Relaxed structures: Sc4InY2N7

In Sc4InY2N7 at 4.5 GPa, every N atom was replaced by P, As or Sb. Each began in the structure of Sc4InY2N7, and the atoms and the lattice relaxed at 4.5 GPa within its symmetry.

Sc4InY2P7 (R-3m), at 4.5 GPa, relaxed in r2SCAN (VASP):
{"group": "R-3m", "cell": {"a": 3.807, "c": 65.119}, "sites": [["In", "3a", 0, 0, 0], ["P", "3b", 0, 0, 0.5], ["P", "6c", 0, 0, 0.0698], ["P", "6c", 0, 0, 0.2179], ["P", "6c", 0, 0, 0.3573], ["Sc", "6c", 0, 0, 0.2861], ["Sc", "6c", 0, 0, 0.4263], ["Y", "6c", 0, 0, 0.1412]]}

Sc4InY2P7 (R-3m), at 4.5 GPa, relaxed in PBEsol (VASP):
{"group": "R-3m", "cell": {"a": 3.759, "c": 64.393}, "sites": [["In", "3a", 0, 0, 0], ["P", "3b", 0, 0, 0.5], ["P", "6c", 0, 0, 0.0701], ["P", "6c", 0, 0, 0.2179], ["P", "6c", 0, 0, 0.3576], ["Sc", "6c", 0, 0, 0.2857], ["Sc", "6c", 0, 0, 0.4265], ["Y", "6c", 0, 0, 0.1412]]}

Sc4InY2As7 (R-3m), at 4.5 GPa, relaxed in r2SCAN (VASP):
{"group": "R-3m", "cell": {"a": 3.91, "c": 66.931}, "sites": [["As", "3b", 0, 0, 0.5], ["As", "6c", 0, 0, 0.0701], ["As", "6c", 0, 0, 0.2177], ["As", "6c", 0, 0, 0.3574], ["In", "3a", 0, 0, 0], ["Sc", "6c", 0, 0, 0.2858], ["Sc", "6c", 0, 0, 0.4265], ["Y", "6c", 0, 0, 0.1413]]}

Sc4InY2As7 (R-3m), at 4.5 GPa, relaxed in PBEsol (VASP):
{"group": "R-3m", "cell": {"a": 3.864, "c": 66.289}, "sites": [["As", "3b", 0, 0, 0.5], ["As", "6c", 0, 0, 0.0703], ["As", "6c", 0, 0, 0.2177], ["As", "6c", 0, 0, 0.3578], ["In", "3a", 0, 0, 0], ["Sc", "6c", 0, 0, 0.2853], ["Sc", "6c", 0, 0, 0.4268], ["Y", "6c", 0, 0, 0.1414]]}

Sc4InY2Sb7 (R-3m), at 4.5 GPa, relaxed in r2SCAN (VASP):
{"group": "R-3m", "cell": {"a": 4.162, "c": 71.758}, "sites": [["In", "3a", 0, 0, 0], ["Sb", "3b", 0, 0, 0.5], ["Sb", "6c", 0, 0, 0.0706], ["Sb", "6c", 0, 0, 0.2175], ["Sb", "6c", 0, 0, 0.3578], ["Sc", "6c", 0, 0, 0.2852], ["Sc", "6c", 0, 0, 0.4269], ["Y", "6c", 0, 0, 0.1415]]}

Sc4InY2Sb7 (R-3m), at 4.5 GPa, relaxed in PBEsol (VASP):
{"group": "R-3m", "cell": {"a": 4.102, "c": 71.094}, "sites": [["In", "3a", 0, 0, 0], ["Sb", "3b", 0, 0, 0.5], ["Sb", "6c", 0, 0, 0.0709], ["Sb", "6c", 0, 0, 0.2174], ["Sb", "6c", 0, 0, 0.3583], ["Sc", "6c", 0, 0, 0.2847], ["Sc", "6c", 0, 0, 0.4271], ["Y", "6c", 0, 0, 0.1415]]}
